Relaxed structures: Y2Ni2Ge

The outermost plane of Ni on both faces of a (100) film of Y2Ni2Ge was replaced by Co or Cu. The film has 20 atoms in its cell. They relaxed, at the in-plane lattice that an earlier step gave it.

A (100) film of Y2Ni2Ge, about 8 Å thick (on the ordered crystal's own axes), relaxed in PBEsol:
20
Lattice="5.2148 0 0 0 8.3157 0 0 0 19.1209" pbc="T T F"
Y 0 2.394 6.52
Ge 2.607 4.158 6.453
Y 0 5.922 6.52
Ni 1.443 0 6.701
Ni 3.772 0 6.701
Ni 1.207 4.158 8.432
Ni 4.008 4.158 8.432
Ge 0 0 8.628
Y 2.607 1.676 8.575
Y 2.607 6.64 8.575
Y 0 2.482 10.545
Ge 2.607 4.158 10.493
Y 0 5.834 10.545
Ni 1.4 0 10.689
Ni 3.814 0 10.689
Ni 1.164 4.158 12.42
Ni 4.051 4.158 12.42
Y 2.607 1.764 12.601
Y 2.607 6.552 12.601
Ge 0 0 12.668

A (100) film of Y2Ni2Ge, about 8 Å thick (on the ordered crystal's own axes), relaxed in r2SCAN:
20
Lattice="5.2148 0 0 0 8.3157 0 0 0 19.1209" pbc="T T F"
Y 0 2.384 6.444
Ge 2.607 4.158 6.42
Y 0 5.932 6.444
Ni 1.446 0 6.658
Ni 3.769 0 6.658
Ni 1.204 4.158 8.414
Ni 4.011 4.158 8.414
Ge 0 0 8.61
Y 2.607 1.68 8.562
Y 2.607 6.636 8.562
Ge 2.607 4.158 10.511
Y 0 2.478 10.559
Y 0 5.838 10.559
Ni 1.404 0 10.707
Ni 3.811 0 10.707
Ni 1.162 4.158 12.463
Ni 4.053 4.158 12.463
Ge 0 0 12.701
Y 2.607 1.774 12.677
Y 2.607 6.542 12.677

A (100) film of Y2Ni2Ge, about 8 Å thick (on the ordered crystal's own axes), with Co for the outermost Ni, relaxed in PBEsol:
20
Lattice="5.2148 0 0 0 8.3157 0 0 0 19.2173" pbc="T T F"
Y 0 2.335 6.489
Ge 2.607 4.158 6.503
Y 0 5.981 6.489
Co 1.447 0 6.831
Co 3.768 0 6.831
Ni 1.208 4.158 8.484
Ni 4.007 4.158 8.484
Y 2.607 1.666 8.585
Y 2.607 6.65 8.585
Ge 0 0 8.683
Ge 2.607 4.158 10.534
Y 0 2.492 10.633
Y 0 5.824 10.633
Ni 1.399 0 10.733
Ni 3.815 0 10.733
Co 1.161 4.158 12.386
Co 4.054 4.158 12.386
Ge 0 0 12.714
Y 2.607 1.823 12.728
Y 2.607 6.493 12.728

A (100) film of Y2Ni2Ge, about 8 Å thick (on the ordered crystal's own axes), with Co for the outermost Ni, relaxed in r2SCAN:
20
Lattice="5.2148 0 0 0 8.3157 0 0 0 19.2173" pbc="T T F"
Y 0 2.33 6.414
Y 0 5.986 6.414
Ge 2.607 4.158 6.479
Co 1.45 0 6.792
Co 3.765 0 6.792
Ni 1.208 4.158 8.487
Ni 4.007 4.158 8.487
Y 2.607 1.673 8.564
Y 2.607 6.643 8.564
Ge 0 0 8.652
Ge 2.607 4.158 10.565
Ni 1.4 0 10.731
Ni 3.815 0 10.731
Y 0 2.485 10.654
Y 0 5.83 10.654
Co 1.157 4.158 12.425
Co 4.058 4.158 12.425
Ge 0 0 12.738
Y 2.607 1.828 12.803
Y 2.607 6.488 12.803

A (100) film of Y2Ni2Ge, about 8 Å thick (on the ordered crystal's own axes), with Cu for the outermost Ni, relaxed in PBEsol:
20
Lattice="5.2148 0 0 0 8.3157 0 0 0 19.2173" pbc="T T F"
Cu 1.412 0 6.537
Cu 3.803 0 6.537
Ge 2.607 4.158 6.524
Y 0 2.471 6.58
Y 0 5.845 6.58
Ni 1.202 4.158 8.5
Ni 4.013 4.158 8.5
Ge 0 0 8.641
Y 2.607 1.684 8.667
Y 2.607 6.632 8.667
Y 0 2.474 10.551
Ge 2.607 4.158 10.576
Y 0 5.842 10.551
Ni 1.406 0 10.717
Ni 3.809 0 10.717
Y 2.607 1.687 12.638
Y 2.607 6.628 12.638
Ge 0 0 12.693
Cu 1.196 4.158 12.68
Cu 4.019 4.158 12.68

A (100) film of Y2Ni2Ge, about 8 Å thick (on the ordered crystal's own axes), with Cu for the outermost Ni, relaxed in r2SCAN:
20
Lattice="5.2148 0 0 0 8.3157 0 0 0 19.2173" pbc="T T F"
Cu 1.411 0 6.47
Cu 3.804 0 6.47
Y 0 2.462 6.501
Ge 2.607 4.158 6.497
Y 0 5.854 6.501
Ni 1.192 4.158 8.483
Ni 4.023 4.158 8.483
Ge 0 0 8.63
Y 2.607 1.687 8.644
Y 2.607 6.629 8.644
Y 0 2.471 10.574
Ge 2.607 4.158 10.587
Y 0 5.845 10.574
Ni 1.415 0 10.734
Ni 3.8 0 10.734
Ge 0 0 12.72
Y 2.607 1.696 12.717
Cu 1.197 4.158 12.747
Cu 4.018 4.158 12.747
Y 2.607 6.62 12.717
